Relaxed structures: Ca6N2SbAs

One point defect at a time was put into Ca6N2SbAs: Ca interstitial; O interstitial. The perfect cell has 30 atoms. Its lattice was held, and the atoms relaxed.

A neutral Ca interstitial in Ca6N2SbAs (Fm-3m), 30-atom cell, spin-polarized, relaxed in PBE (Quantum ESPRESSO):
31
Lattice="-4.8166 4.8166 0 4.8166 4.8166 0 0 4.8166 -14.4499" pbc="T T T"
Sb 0.023 9.633 -14.442
Ca 2.854 9.633 -13.175
N -2.331 7.006 -11.964
Ca 0.078 7.225 -11.964
N 2.486 7.444 -11.964
Ca -2.331 9.633 -11.964
Ca 0.078 12.041 -11.964
Ca 2.119 9.633 -10.752
Sb 0.133 4.817 -9.486
Ca 2.567 6.949 -9.424
Ca -2.25 7.501 -9.424
As -0.207 9.633 -9.31
Ca -2.184 4.817 -7.075
Ca -4.722 7.124 -7.108
N -2.329 7.223 -7.117
N 2.487 7.227 -7.117
Ca 0.094 7.325 -7.108
Ca 2.363 4.817 -6.961
As 0.078 4.817 -4.739
Ca -2.331 7.225 -4.739
Ca 2.486 7.225 -4.739
Sb 0.078 9.633 -4.739
Ca -2.208 4.817 -2.517
Ca 0.061 2.308 -2.37
Ca 2.34 4.817 -2.404
N -2.332 7.227 -2.361
N 2.485 7.223 -2.361
Ca 0.061 7.325 -2.37
As -4.455 4.817 -0.169
Ca -2.412 2.684 -0.053
Ca -2.412 6.949 -0.053

A neutral O interstitial in Ca6N2SbAs (Fm-3m), 30-atom cell, relaxed in PBE (Quantum ESPRESSO):
{"group": "Fmm2", "cell": {"a": 9.633, "b": 28.9, "c": 9.633}, "sites": [["As", "4a", 0, 0, 0.6239], ["As", "8c", 0, 0.1669, 0.1652], ["Ca", "8b", 0.25, 0.25, 0.1652], ["Ca", "8c", 0, 0.0808, 0.9226], ["Ca", "8c", 0, 0.0856, 0.4119], ["Ca", "8c", 0, 0.2475, 0.413], ["Ca", "8d", 0.24, 0, 0.9164], ["Ca", "16e", 0.2423, 0.1669, 0.9176], ["Ca", "16e", 0.2426, 0.0846, 0.6666], ["N", "8b", 0.25, 0.25, 0.4151], ["N", "16e", 0.248, 0.0839, 0.9154], ["O", "4a", 0, 0, 0.9616], ["Sb", "4a", 0, 0, 0.1847], ["Sb", "8c", 0, 0.1671, 0.6648]]}
